Relaxed structures: Ca2AsH

Films of Ca2AsH were cut with (001) or (100) faces. Each has the bulk's composition, and bare surfaces. Indices refer to the conventional cell of the ordered crystal (P4/nmm). The in-plane lattice was held at the bulk's, and all atoms relaxed.

Ca2AsH (P4/nmm), relaxed in PBEsol+D4+SOC (our DFT code):
{"group": "P4/nmm", "origin": 2, "cell": {"a": 4.329, "c": 8.108}, "sites": [["As", "2c", 0.25, 0.25, 0.2755], ["Ca", "2a", 0.25, 0.75, 0], ["Ca", "2c", 0.25, 0.25, 0.641], ["H", "2c", 0.25, 0.25, 0.9119]]}

Ca2AsH (P4/nmm), relaxed in N12 (VASP):
{"group": "P4/nmm", "origin": 2, "cell": {"a": 4.344, "c": 8.125}, "sites": [["As", "2c", 0.25, 0.25, 0.2762], ["Ca", "2a", 0.25, 0.75, 0], ["Ca", "2c", 0.25, 0.25, 0.6422], ["H", "2c", 0.25, 0.25, 0.9121]]}

Ca2AsH (P4/nmm), relaxed in r2SCAN+rVV10 (our DFT code):
{"group": "P4/nmm", "origin": 2, "cell": {"a": 4.381, "c": 8.192}, "sites": [["As", "2c", 0.25, 0.25, 0.2762], ["Ca", "2a", 0.25, 0.75, 0], ["Ca", "2c", 0.25, 0.25, 0.6409], ["H", "2c", 0.25, 0.25, 0.9115]]}

The (001) surface of Ca2AsH (P4/nmm), 8.1 Å film, relaxed in HSE06 (our DFT code):
8
Lattice="4.4152 0 0 0 4.4152 0 0 0 18.8461" pbc="T T F"
Ca 0 2.208 6.54
As 2.208 0 7.125
H 0 2.208 8.701
Ca 0 0 9.423
Ca 2.208 2.208 9.423
H 2.208 0 10.145
As 0 2.208 11.721
Ca 2.208 0 12.306

The (001) surface of Ca2AsH (P4/nmm), 8.1 Å film, relaxed in PBEsol (Quantum ESPRESSO):
8
Lattice="4.3572 0 0 0 4.3572 0 0 0 18.8461" pbc="T T F"
Ca 0 2.179 6.566
As 2.179 0 7.157
H 0 2.179 8.712
Ca 0 0 9.423
Ca 2.179 2.179 9.423
H 2.179 0 10.134
As 0 2.179 11.69
Ca 2.179 0 12.28

The (001) surface of Ca2AsH (P4/nmm), 8.1 Å film, relaxed in r2SCAN (our DFT code):
8
Lattice="4.4006 0 0 0 4.4006 0 0 0 18.8461" pbc="T T F"
Ca 0 2.2 6.541
As 2.2 0 7.131
H 0 2.2 8.7
Ca 0 0 9.423
Ca 2.2 2.2 9.423
H 2.2 0 10.146
As 0 2.2 11.715
Ca 2.2 0 12.305

The (001) surface of Ca2AsH (P4/nmm), 8.1 Å film, relaxed in N12 (VASP):
8
Lattice="4.3441 0 0 0 4.3441 0 0 0 18.8461" pbc="T T F"
Ca 0 2.172 6.588
As 2.172 0 7.141
H 0 2.172 8.717
Ca 0 0 9.423
Ca 2.172 2.172 9.423
H 2.172 0 10.129
As 0 2.172 11.705
Ca 2.172 0 12.258

The (001) surface of Ca2AsH (P4/nmm), 8.1 Å film, relaxed in r2SCAN+rVV10 (our DFT code):
8
Lattice="4.381 0 0 0 4.381 0 0 0 18.8461" pbc="T T F"
Ca 0 2.191 6.543
As 2.191 0 7.139
H 0 2.191 8.702
Ca 0 0 9.423
Ca 2.191 2.191 9.423
H 2.191 0 10.144
As 0 2.191 11.707
Ca 2.191 0 12.303

The (100) surface of Ca2AsH (P4/nmm), 8.7 Å film, relaxed in PBEsol+D4+SOC (our DFT code):
16
Lattice="4.3294 0 0 0 8.1076 0 0 0 19.5348" pbc="T T F"
H 0 7.324 6.125
Ca 2.165 0.562 6.182
As 0 2.337 6.778
Ca 0 5.152 6.829
As 2.165 5.9 8.596
Ca 0 8.091 8.573
H 2.165 0.689 8.662
Ca 2.165 2.88 8.789
Ca 0 5.227 10.745
As 0 2.207 10.938
H 0 7.419 10.873
Ca 2.165 0.017 10.962
Ca 2.165 2.956 12.706
As 2.165 5.771 12.757
H 2.165 0.783 13.41
Ca 0 7.545 13.353

The (100) surface of Ca2AsH (P4/nmm), 8.7 Å film, relaxed in N12 (VASP):
16
Lattice="4.3441 0 0 0 8.1252 0 0 0 19.5348" pbc="T T F"
H 0 7.344 6.148
Ca 2.172 0.57 6.21
As 0 2.362 6.751
Ca 0 5.18 6.852
Ca 0 0.004 8.569
H 2.172 0.699 8.645
As 2.172 5.92 8.597
Ca 2.172 2.885 8.782
Ca 0 5.24 10.753
As 0 2.205 10.937
H 0 7.427 10.889
Ca 2.172 8.121 10.965
Ca 2.172 2.946 12.682
As 2.172 5.763 12.784
Ca 0 7.555 13.325
H 2.172 0.782 13.387

The (100) surface of Ca2AsH (P4/nmm), 8.7 Å film, relaxed in r2SCAN+rVV10 (our DFT code):
16
Lattice="4.381 0 0 0 8.1916 0 0 0 19.5348" pbc="T T F"
H 0 7.348 6.013
Ca 2.191 0.563 6.111
As 0 2.335 6.73
Ca 0 5.182 6.786
As 2.191 5.936 8.566
Ca 0 8.166 8.56
H 2.191 0.695 8.686
Ca 2.191 2.901 8.766
Ca 0 5.29 10.769
H 0 7.497 10.849
Ca 2.191 0.026 10.975
As 0 2.256 10.969
Ca 2.191 3.01 12.748
As 2.191 5.856 12.805
Ca 0 7.629 13.423
H 2.191 0.844 13.522
